Relaxed structures: CuBS2

The amount of As in CuBS2 was varied, by putting it in place of one Cu atom in cells of 64, 40 and 16 atoms. In each cell the atoms and the lattice relaxed.

CuBS2 (I-42d), relaxed in OFR2 (VASP):
{"group": "I-42d", "cell": {"a": 4.969, "c": 9.051}, "sites": [["B", "4b", 0, 0, 0.5], ["Cu", "4a", 0, 0, 0], ["S", "8d", 0.1986, 0.25, 0.625]]}

As substituting for Cu in CuBS2 (I-42d), 6.25% As, relaxed in PBEsol (our DFT code):
64
Lattice="-0.025 9.9618 -0.019 10.0107 -0.025 0.0116 -5.0031 -4.9516 -8.9503" pbc="T T T"
Cu 4.988 4.997 -8.913
Cu -4.826 0.246 -8.779
S 3.156 1.05 -8.062
S -1.49 -3.708 -7.856
S -3.433 3.826 -7.855
S 3.455 -3.701 -7.841
S 1.411 -1.301 -7.848
S -3.451 -1.244 -7.838
S -1.502 1.261 -7.842
S 1.449 3.785 -7.825
As 5.195 1.958 -6.97
Cu -0.011 -2.538 -6.709
Cu 4.998 -2.49 -6.744
B -2.391 -0.078 -6.715
B 2.351 -0.04 -6.725
Cu -0.029 2.513 -6.705
B -2.487 5.064 -6.711
B 2.44 5.062 -6.697
S -1.177 -1.033 -5.58
S 3.739 -0.963 -5.649
S 1.219 1.006 -5.583
S -1.26 4.047 -5.599
S 3.683 4.106 -5.641
S 1.195 6.019 -5.575
S 6.241 6.009 -5.612
S 6.472 0.819 -5.447
Cu 2.499 -2.436 -4.477
B 0.002 0.02 -4.454
B 4.981 -0.022 -4.466
Cu 2.511 2.538 -4.53
Cu -2.479 2.56 -4.453
B -0.018 5.011 -4.459
B 4.95 5.024 -4.529
Cu -2.507 7.49 -4.459
S 5.97 -1.262 -3.356
S 4.004 1.263 -3.409
S 0.971 3.733 -3.371
S 5.952 3.75 -3.405
S 3.969 6.249 -3.402
S 0.987 -1.212 -3.339
S -1.003 1.258 -3.335
S -1.014 6.236 -3.332
B 4.998 2.488 -2.276
Cu 2.502 4.959 -2.286
B 4.942 7.472 -2.278
Cu 7.512 -0.057 -2.227
Cu 2.522 0.025 -2.249
B -0.016 2.508 -2.217
Cu 7.467 4.936 -2.24
B -0.011 7.485 -2.245
S 6.258 1.505 -1.168
S 3.743 3.463 -1.156
S 1.299 6.523 -1.206
S 6.18 6.5 -1.187
S 1.244 1.498 -1.117
S 8.785 3.499 -1.074
S 8.738 8.433 -1.081
S 3.747 8.484 -1.144
Cu 5.03 0.024 -0.022
B 2.514 2.476 -0.017
B 7.492 2.491 -0.026
Cu 4.989 4.972 -0.046
B 2.522 7.485 -0.034
B 7.377 7.49 -0.026

As substituting for Cu in CuBS2 (I-42d), 6.25% As, relaxed in r2SCAN (our DFT code):
64
Lattice="-0.0213 10.0625 -0.0169 10.1195 -0.0212 0.0063 -5.0547 -5.0056 -8.974" pbc="T T T"
Cu 5.047 5.045 -8.939
Cu -4.833 0.318 -8.748
S 3.206 1.079 -8.055
S -1.514 -3.744 -7.878
S 3.483 -3.742 -7.864
S -3.478 -1.254 -7.863
S 1.441 -1.317 -7.872
S -1.514 1.27 -7.868
S -3.443 3.857 -7.886
S 1.478 3.82 -7.848
As 5.284 2.004 -6.973
Cu 5.056 -2.513 -6.771
B 2.379 -0.041 -6.753
Cu -0.012 -2.558 -6.735
B -2.412 -0.083 -6.735
Cu -0.024 2.539 -6.725
B -2.506 5.107 -6.734
B 2.468 5.117 -6.71
S 3.781 -0.97 -5.664
S -1.193 -1.038 -5.598
S 1.231 0.997 -5.601
S -1.272 4.094 -5.613
S 3.7 4.166 -5.634
S 1.202 6.075 -5.593
S 6.31 6.052 -5.638
S 6.538 0.826 -5.475
Cu 2.524 -2.466 -4.489
B 0.003 0.014 -4.468
B 5.035 -0.03 -4.477
Cu -2.501 2.583 -4.463
Cu 2.53 2.557 -4.54
B -0.019 5.062 -4.472
B 5.001 5.074 -4.544
Cu -2.533 7.554 -4.477
S 6.033 -1.274 -3.371
S 4.06 1.27 -3.423
S 0.967 3.772 -3.376
S 6.008 3.785 -3.421
S 4.031 6.317 -3.41
S 0.987 -1.226 -3.35
S -1.002 1.265 -3.346
S -1.014 6.298 -3.339
Cu 2.546 0.027 -2.261
B 5.053 2.511 -2.288
Cu 2.534 5.006 -2.299
Cu 7.551 4.984 -2.253
B 5.01 7.549 -2.287
B -0.008 7.561 -2.252
Cu 7.599 -0.056 -2.234
B -0.023 2.531 -2.222
S 6.321 1.524 -1.175
S 3.784 3.488 -1.166
S 1.326 6.602 -1.221
S 6.253 6.574 -1.19
S 3.799 8.566 -1.156
S 1.257 1.524 -1.121
S 8.868 3.513 -1.085
S 8.837 8.506 -1.083
Cu 5.045 5.018 -0.052
B 2.57 7.565 -0.054
Cu 5.082 0.026 -0.021
B 2.538 2.505 -0.023
B 7.571 2.509 -0.033
B 7.461 7.558 -0.021

As substituting for Cu in CuBS2 (I-42d), 6.25% As, relaxed in HSE06 (our DFT code):
64
Lattice="-0.0215 10.1473 -0.0165 10.2039 -0.0215 0.0018 -5.093 -5.0479 -8.879" pbc="T T T"
Cu 5.095 5.088 -8.84
Cu -4.907 0.254 -8.721
S 3.243 1.104 -7.942
S -1.547 -3.774 -7.798
S 3.483 -3.773 -7.784
S -3.479 -1.265 -7.781
S 1.487 -1.322 -7.785
S -1.552 1.278 -7.786
S -3.44 3.874 -7.789
S 1.52 3.851 -7.766
As 5.354 2.056 -6.909
Cu -0.012 -2.572 -6.662
Cu 5.098 -2.535 -6.705
B -2.439 -0.077 -6.673
B 2.412 -0.042 -6.673
Cu -0.019 2.557 -6.654
B -2.52 5.152 -6.66
B 2.485 5.159 -6.645
S 3.813 -0.956 -5.602
S -1.278 4.156 -5.553
S 3.742 4.217 -5.593
S 6.367 6.074 -5.585
S -1.209 -1.013 -5.539
S 1.244 0.977 -5.537
S 1.213 6.102 -5.535
S 6.572 0.822 -5.441
Cu 2.56 2.586 -4.501
B 5.05 5.11 -4.503
Cu 2.543 -2.492 -4.435
B -0.001 0.016 -4.419
B 5.074 -0.024 -4.437
Cu -2.522 2.614 -4.413
B -0.018 5.106 -4.424
Cu 7.647 7.598 -4.43
S 4.12 1.281 -3.388
S 6.032 3.817 -3.389
S 4.098 6.366 -3.379
S 6.058 -1.278 -3.341
S 0.965 -1.237 -3.31
S -0.989 1.277 -3.31
S 0.949 3.803 -3.344
S -0.996 6.353 -3.304
B 5.095 2.534 -2.267
Cu 2.558 5.046 -2.285
B 5.056 7.612 -2.264
Cu 7.665 -0.057 -2.209
Cu 2.569 0.023 -2.234
B -0.021 2.554 -2.2
Cu 7.615 5.028 -2.229
B -0.01 7.623 -2.224
S 6.376 1.568 -1.168
S 3.818 3.493 -1.155
S 1.335 6.676 -1.213
S 6.315 6.657 -1.174
S 1.266 1.563 -1.109
S 8.942 3.521 -1.074
S 8.915 8.549 -1.066
S 3.829 8.602 -1.143
Cu 5.093 5.064 -0.052
Cu 5.125 0.023 -0.029
B 2.561 2.527 -0.026
B 7.631 2.535 -0.031
B 2.583 7.616 -0.048
B 7.537 7.619 -0.015

As substituting for Cu in CuBS2 (I-42d), 10% As, relaxed in PBEsol (our DFT code):
40
Lattice="-2.4951 -7.514 4.4822 2.5016 7.4775 4.4234 -7.587 2.5464 -4.4689" pbc="T T T"
Cu -7.573 2.557 -4.418
B -5.037 2.587 -2.167
S -3.784 1.543 -1.115
S -6.29 3.571 -1.053
S -6.1 -1.665 -0.946
B -7.592 -2.495 0.048
Cu -5.053 0.09 0.029
B -2.545 2.523 0.01
Cu -4.888 5.292 0.179
S -8.576 -1.2 1.083
S -3.539 -1.197 1.123
S -6.655 1.295 1.053
S -1.546 1.285 1.108
S -3.557 3.744 1.103
S -3.481 8.858 1.089
S -6.567 -3.708 1.169
As -4.856 7.022 1.995
Cu -5.013 -2.482 2.233
B -7.581 0.034 2.205
B -2.562 0.098 2.25
Cu 0.064 2.44 2.192
Cu -5.136 2.516 2.184
B -2.478 4.906 2.186
S -6.266 -0.912 3.263
S -1.342 -0.876 3.303
S -3.834 1.085 3.324
S -1.229 3.948 3.269
S -6.359 4.036 3.311
S -3.804 -3.991 3.393
S 1.249 5.96 3.371
Cu -2.485 -2.453 4.432
B -0.066 0.03 4.421
B -5.031 0.054 4.433
B -0.089 5.003 4.433
Cu -2.527 2.532 4.466
S 0.688 3.543 5.413
S -4.07 -1.266 5.553
S -1.111 1.174 5.598
Cu -2.561 -0.105 6.717
B -0.159 2.43 6.706

As substituting for Cu in CuBS2 (I-42d), 10% As, relaxed in r2SCAN (our DFT code):
40
Lattice="-2.5298 -7.5928 4.4943 2.531 7.5606 4.4401 -7.6672 2.5668 -4.4774" pbc="T T T"
Cu -7.657 2.572 -4.429
B -5.101 2.603 -2.173
S -3.833 1.567 -1.111
S -6.376 3.58 -1.062
Cu -5.107 0.085 0.036
B -2.576 2.548 0.01
B -7.683 -2.532 0.059
Cu -4.902 5.4 0.223
S -8.663 -1.223 1.094
S -3.567 -1.219 1.125
S -6.741 1.302 1.059
S -1.576 1.297 1.11
S -3.58 3.79 1.107
S -3.503 8.94 1.089
S -6.658 -3.754 1.179
As -4.889 7.103 2.014
Cu -5.069 -2.517 2.237
B -7.665 0.031 2.214
Cu -5.195 2.546 2.188
Cu 0.056 2.47 2.203
B -2.501 4.959 2.201
B -2.588 0.097 2.258
S -6.328 -0.912 3.264
S -1.381 -0.871 3.332
S -3.876 1.09 3.327
S -1.248 4.003 3.287
S -6.428 4.083 3.33
S -3.852 -4.052 3.401
S 1.263 6.009 3.383
S -3.651 5.874 3.484
Cu -2.524 -2.488 4.447
B -0.078 0.026 4.431
B -5.078 0.057 4.434
Cu -2.561 2.555 4.484
B -0.086 5.048 4.453
S 0.701 3.593 5.448
S -4.121 -1.276 5.575
S -1.113 1.191 5.622
Cu -2.592 -0.097 6.739
B -0.163 2.462 6.72

As substituting for Cu in CuBS2 (I-42d), 10% As, relaxed in HSE06 (our DFT code):
40
Lattice="-2.5529 -7.6598 4.4414 2.5506 7.6317 4.3934 -7.7248 2.5862 -4.4231" pbc="T T T"
Cu -7.719 2.586 -4.361
B -5.137 2.631 -2.145
S -3.86 1.615 -1.098
S -6.425 3.588 -1.043
Cu -5.148 0.095 0.039
B -2.596 2.575 0.012
B -7.748 -2.548 0.054
Cu -4.972 5.384 0.164
S -8.706 -1.233 1.086
S -3.569 -1.231 1.109
S -6.82 1.313 1.054
S -1.621 1.312 1.101
S -3.581 3.825 1.102
S -3.506 9.004 1.106
S -6.74 -3.783 1.158
As -4.918 7.201 1.996
Cu -5.107 -2.543 2.206
B -7.726 0.028 2.195
B -2.617 0.097 2.231
Cu 0.05 2.498 2.185
Cu -5.238 2.569 2.174
B -2.525 5.015 2.177
S -6.378 -0.9 3.225
S -1.382 -0.857 3.284
S -3.912 1.067 3.299
S -6.482 4.143 3.307
S -1.261 4.076 3.26
S -3.882 -4.114 3.364
S -3.703 5.923 3.429
S 1.278 6.034 3.354
Cu -2.537 -2.503 4.386
B -5.129 0.047 4.396
B -0.076 0.027 4.387
Cu -2.58 2.576 4.435
B -0.075 5.093 4.413
S 0.712 3.638 5.409
S -4.182 -1.286 5.512
S -1.091 1.205 5.563
Cu -2.612 -0.097 6.665
B -0.154 2.483 6.654

As substituting for Cu in CuBS2 (I-42d), 25% As, relaxed in PBEsol (our DFT code):
16
Lattice="2.6614 2.7934 4.3913 -2.5869 -2.678 4.2823 4.8429 -5.0857 -0.0258" pbc="T T T"
S 3.537 -3.854 0.971
S 1.59 -1.379 1.279
B 2.409 -4.955 2.073
B 2.553 0.022 2.129
Cu 4.944 -2.422 2.166
S 1.031 -4.048 3.152
S 1.366 1.098 3.227
S 3.878 -0.803 3.299
S 3.388 -5.664 3.532
Cu 2.607 -2.53 4.233
B -0.083 -5.219 4.284
B 4.935 -4.89 4.268
S 0.883 -1.454 5.183
S 4.122 -3.629 5.527
As 1.804 0.029 6.724
Cu 0.254 -0.228 8.549

As substituting for Cu in CuBS2 (I-42d), 25% As, relaxed in HSE06 (our DFT code):
16
Lattice="2.8778 2.9099 4.3352 -2.6875 -2.8507 4.1999 4.8479 -5.0808 0.0721" pbc="T T T"
S 3.442 -3.897 0.99
S 1.609 -1.351 1.314
B 2.386 -5.028 2.14
Cu 4.89 -2.536 2.179
S 0.861 -4.224 3.136
S 4.046 -0.69 3.213
S 1.469 1.112 3.166
S 3.436 -5.66 3.601
Cu 3.003 2.53 4.197
B 5.023 -4.888 4.287
Cu 2.965 -2.244 4.433
S 0.931 -1.522 5.081
S 4.338 -3.624 5.6
B -0.038 -2.786 6.273
As 1.951 -0.069 6.574
B 2.633 -2.496 8.558
